Computed properties of Be2TaVGa2 (P-6m2)

This crystal was derived from Be2TaVB2 (P-6m2; itself made from BeTaB by substitution) by replacing B by Ga.

Structure relaxed by PBEsol in the program VASP. Relaxed separately: the machine-learned potential MACE-MPA-0.

Computing times, on virtual CPUs of a shared server
Method | k-points | One run
PBEsol (VASP) | 12×12×5 | not given
MS2 (GPAW) | 12×12×5 | 97 s on 6 CPUs
MACE-MPA-0 | n/a | under 1 s on 1 CPU
One run is the wall time to compute the 6-atom cell from scratch, at fixed geometry with those k-points, plus any analysis of its bands, orbitals and charges, which differs between methods.

The cell's proportions changed by 26% as it relaxed. A machine-learned potential finds that this structure, once disturbed, distorts and gains at least 31 meV per atom. Relaxed with PBEsol (GPAW) in place of PBEsol (VASP), this cell has proportions that differ by 3%, so its geometry is uncertain. The density of states is a broadened average over interpolated bands, and can be 20% or more from the value at the Fermi level itself.

The crystal is hexagonal, P-6m2 (No. 187), with a = 3.857 Å, c = 5.879 Å. Its sites are Be 2i (2/3, 1/3, 0.235); Ga 2h (1/3, 2/3, 0.236); V 1a (0, 0, 0); Ta 1b (0, 0, 1/2).

At 0 K, MACE-MPA-0 finds it unstable, with imaginary vibration in a supercell of 48 atoms (down to 69i cm⁻¹).

Formation energy (eV/atom): PBEsol gives −0.143, MACE-MPA-0 gives −0.160
Volume per atom (Å³): PBEsol gives 12.63, MACE-MPA-0 gives 12.73
Bulk modulus (GPa): MACE-MPA-0 gives 159
Density of states at E_F (states/eV per atom): PBEsol gives 0.61

It has no band gap in PBEsol, and the states at the Fermi level are mainly V d. In GPAW, PBEsol gives a density of states at E_F of 0.68 states/eV per atom.